Relaxed structures: Ba2SrB2O6

In Ba2SrB2O6, one B atom in 8 was replaced by Si, Zn or Ga. All runs used one cell of 44 atoms, in which the atoms and the lattice relaxed.

Ba2SrB2O6 (R-3m), relaxed in r2SCAN:
{"group": "R-3m", "cell": {"a": 5.513, "c": 18.83}, "sites": [["B", "6c", 0, 0, 0.4233], ["Ba", "6c", 0, 0, 0.2104], ["O", "18h", 0.0433, 0.5217, 0.2436], ["Sr", "3a", 0, 0, 0]]}

Ba2SrB2O6 (R-3m), relaxed in r2SCAN+D3(BJ):
{"group": "R-3m", "cell": {"a": 5.508, "c": 18.599}, "sites": [["B", "6c", 0, 0, 0.4231], ["Ba", "6c", 0, 0, 0.2116], ["O", "18h", 0.0434, 0.5217, 0.2438], ["Sr", "3a", 0, 0, 0]]}

Si substituting for B in Ba2SrB2O6 (R-3m), 1 in 8, spin-polarized, relaxed in r2SCAN:
{"group": "R3m", "cell": {"a": 11.083, "c": 18.938}, "sites": [["B", "3a", 0, 0, 0.4233], ["B", "9b", 0.1667, 0.3334, 0.7566], ["B", "9b", 0.1668, 0.3336, 0.9108], ["Ba", "3a", 0, 0, 0.2106], ["Ba", "3a", 0, 0, 0.7865], ["Ba", "9b", 0.0012, 0.5006, 0.789], ["Ba", "9b", 0.1709, 0.3417, 0.5412], ["O", "9b", 0.0722, 0.1444, 0.423], ["O", "9b", 0.0944, 0.1888, 0.9108], ["O", "9b", 0.162, 0.081, 0.5717], ["O", "9b", 0.1888, 0.0944, 0.0895], ["O", "18c", 0.0222, 0.2612, 0.7566], ["O", "18c", 0.0945, 0.4055, 0.9109], ["Si", "3a", 0, 0, 0.5941], ["Sr", "3a", 0, 0, 0.0002], ["Sr", "9b", 0.0037, 0.5019, 0.0009]]}

Si substituting for B in Ba2SrB2O6 (R-3m), 1 in 8, spin-polarized, relaxed in PBEsol:
{"group": "R3m", "cell": {"a": 10.995, "c": 18.832}, "sites": [["B", "3a", 0, 0, 0.4249], ["B", "9b", 0.1668, 0.3335, 0.7571], ["B", "9b", 0.1669, 0.3337, 0.9098], ["Ba", "3a", 0, 0, 0.2087], ["Ba", "3a", 0, 0, 0.7871], ["Ba", "9b", 0.0014, 0.5007, 0.7903], ["Ba", "9b", 0.1708, 0.3417, 0.5402], ["O", "9b", 0.0729, 0.1459, 0.4244], ["O", "9b", 0.0937, 0.1874, 0.9099], ["O", "9b", 0.1639, 0.0819, 0.5718], ["O", "9b", 0.1872, 0.0936, 0.09], ["O", "18c", 0.0207, 0.2606, 0.757], ["O", "18c", 0.0939, 0.4064, 0.9099], ["Si", "3a", 0, 0, 0.5945], ["Sr", "3a", 0, 0, 0.9999], ["Sr", "9b", 0.0047, 0.5024, 0.001]]}

Si substituting for B in Ba2SrB2O6 (R-3m), 1 in 8, spin-polarized, relaxed in r2SCAN+D3(BJ):
{"group": "R3m", "cell": {"a": 11.068, "c": 18.733}, "sites": [["B", "3a", 0, 0, 0.4234], ["B", "9b", 0.1667, 0.3334, 0.7565], ["B", "9b", 0.1668, 0.3336, 0.9109], ["Ba", "3a", 0, 0, 0.2114], ["Ba", "3a", 0, 0, 0.7868], ["Ba", "9b", 0.0012, 0.5006, 0.7878], ["Ba", "9b", 0.1707, 0.3413, 0.5422], ["O", "9b", 0.0722, 0.1444, 0.423], ["O", "9b", 0.0944, 0.1887, 0.911], ["O", "9b", 0.162, 0.081, 0.5715], ["O", "9b", 0.1888, 0.0944, 0.0893], ["O", "18c", 0.0221, 0.2612, 0.7565], ["O", "18c", 0.0945, 0.4054, 0.911], ["Si", "3a", 0, 0, 0.5941], ["Sr", "3a", 0, 0, 0.0003], ["Sr", "9b", 0.0036, 0.5018, 0.0009]]}

Zn substituting for B in Ba2SrB2O6 (R-3m), 1 in 8, spin-polarized, relaxed in r2SCAN:
{"group": "R3m", "cell": {"a": 11.171, "c": 18.751}, "sites": [["B", "3a", 0, 0, 0.4242], ["B", "9b", 0.0012, 0.5006, 0.5784], ["B", "9b", 0.0013, 0.5006, 0.4231], ["Ba", "3a", 0, 0, 0.2113], ["Ba", "3a", 0, 0, 0.7891], ["Ba", "9b", 0.0032, 0.5016, 0.7875], ["Ba", "9b", 0.1684, 0.3368, 0.5447], ["O", "9b", 0.0715, 0.143, 0.4249], ["O", "9b", 0.0943, 0.1885, 0.9112], ["O", "9b", 0.1856, 0.0928, 0.5702], ["O", "9b", 0.1909, 0.0954, 0.0892], ["O", "18c", 0.0226, 0.2601, 0.7564], ["O", "18c", 0.0963, 0.4051, 0.9124], ["Sr", "3a", 0, 0, 0.0008], ["Sr", "9b", 0.0072, 0.5036, 0.0022], ["Zn", "3a", 0, 0, 0.5677]]}

Zn substituting for B in Ba2SrB2O6 (R-3m), 1 in 8, spin-polarized, relaxed in PBEsol:
{"group": "R3m", "cell": {"a": 11.073, "c": 18.726}, "sites": [["B", "3a", 0, 0, 0.4257], ["B", "9b", 0.0011, 0.5006, 0.4239], ["B", "9b", 0.0011, 0.5006, 0.5771], ["Ba", "3a", 0, 0, 0.209], ["Ba", "3a", 0, 0, 0.7907], ["Ba", "9b", 0.0036, 0.5018, 0.7896], ["Ba", "9b", 0.1677, 0.3354, 0.5429], ["O", "9b", 0.0723, 0.1447, 0.426], ["O", "9b", 0.0935, 0.1871, 0.9102], ["O", "9b", 0.1874, 0.0937, 0.5703], ["O", "9b", 0.1891, 0.0946, 0.0898], ["O", "18c", 0.0211, 0.2595, 0.7571], ["O", "18c", 0.0958, 0.4063, 0.9111], ["Sr", "3a", 0, 0, 0.0004], ["Sr", "9b", 0.0076, 0.5038, 0.0021], ["Zn", "3a", 0, 0, 0.5688]]}

Zn substituting for B in Ba2SrB2O6 (R-3m), 1 in 8, spin-polarized, relaxed in r2SCAN+D3(BJ):
{"group": "R3m", "cell": {"a": 11.155, "c": 18.581}, "sites": [["B", "3a", 0, 0, 0.424], ["B", "9b", 0.0013, 0.5006, 0.4232], ["B", "9b", 0.0013, 0.5007, 0.5785], ["Ba", "3a", 0, 0, 0.212], ["Ba", "3a", 0, 0, 0.7888], ["Ba", "9b", 0.0032, 0.5016, 0.7865], ["Ba", "9b", 0.1683, 0.3366, 0.5454], ["O", "9b", 0.0715, 0.143, 0.4247], ["O", "9b", 0.0942, 0.1884, 0.9113], ["O", "9b", 0.1855, 0.0928, 0.5699], ["O", "9b", 0.1909, 0.0954, 0.0893], ["O", "18c", 0.0226, 0.26, 0.7564], ["O", "18c", 0.0962, 0.4049, 0.9126], ["Sr", "3a", 0, 0, 0.0009], ["Sr", "9b", 0.007, 0.5035, 0.0022], ["Zn", "3a", 0, 0, 0.5677]]}

Ga substituting for B in Ba2SrB2O6 (R-3m), 1 in 8, relaxed in r2SCAN:
{"group": "R3m", "cell": {"a": 11.187, "c": 18.666}, "sites": [["B", "3a", 0, 0, 0.4225], ["B", "9b", 0.0005, 0.5002, 0.5787], ["B", "9b", 0.0017, 0.5008, 0.4233], ["Ba", "3a", 0, 0, 0.2127], ["Ba", "3a", 0, 0, 0.7877], ["Ba", "9b", 0.004, 0.502, 0.7882], ["Ba", "9b", 0.1712, 0.3424, 0.5454], ["Ga", "3a", 0, 0, 0.5628], ["O", "9b", 0.0713, 0.1427, 0.4245], ["O", "9b", 0.0944, 0.1887, 0.9118], ["O", "9b", 0.1802, 0.0901, 0.5706], ["O", "9b", 0.1915, 0.0958, 0.0895], ["O", "18c", 0.0226, 0.2596, 0.7563], ["O", "18c", 0.0954, 0.4042, 0.9124], ["Sr", "3a", 0, 0, 0.0014], ["Sr", "9b", 0.0063, 0.5031, 0.0015]]}

Ga substituting for B in Ba2SrB2O6 (R-3m), 1 in 8, relaxed in PBEsol:
{"group": "R3m", "cell": {"a": 11.086, "c": 18.662}, "sites": [["B", "3a", 0, 0, 0.4242], ["B", "9b", 0.0003, 0.5001, 0.5773], ["B", "9b", 0.0015, 0.5007, 0.424], ["Ba", "3a", 0, 0, 0.2102], ["Ba", "3a", 0, 0, 0.7891], ["Ba", "9b", 0.0047, 0.5023, 0.7906], ["Ba", "9b", 0.1711, 0.3422, 0.5431], ["Ga", "3a", 0, 0, 0.5631], ["O", "9b", 0.0722, 0.1444, 0.4261], ["O", "9b", 0.0936, 0.1872, 0.9105], ["O", "9b", 0.1822, 0.0911, 0.5712], ["O", "9b", 0.1896, 0.0948, 0.0902], ["O", "18c", 0.021, 0.259, 0.757], ["O", "18c", 0.0948, 0.4054, 0.9111], ["Sr", "3a", 0, 0, 0.001], ["Sr", "9b", 0.0073, 0.5037, 0.0016]]}

Ga substituting for B in Ba2SrB2O6 (R-3m), 1 in 8, relaxed in r2SCAN+D3(BJ):
{"group": "R3m", "cell": {"a": 11.169, "c": 18.503}, "sites": [["B", "3a", 0, 0, 0.4223], ["B", "9b", 0.0005, 0.5002, 0.5787], ["B", "9b", 0.0017, 0.5008, 0.4233], ["Ba", "3a", 0, 0, 0.2133], ["Ba", "3a", 0, 0, 0.7876], ["Ba", "9b", 0.0041, 0.5021, 0.7875], ["Ba", "9b", 0.171, 0.342, 0.5461], ["Ga", "3a", 0, 0, 0.5623], ["O", "9b", 0.0713, 0.1427, 0.4244], ["O", "9b", 0.0943, 0.1886, 0.9119], ["O", "9b", 0.1803, 0.0901, 0.5705], ["O", "9b", 0.1914, 0.0957, 0.0894], ["O", "18c", 0.0225, 0.2596, 0.7563], ["O", "18c", 0.0954, 0.4042, 0.9125], ["Sr", "3a", 0, 0, 0.0015], ["Sr", "9b", 0.0061, 0.5031, 0.0015]]}
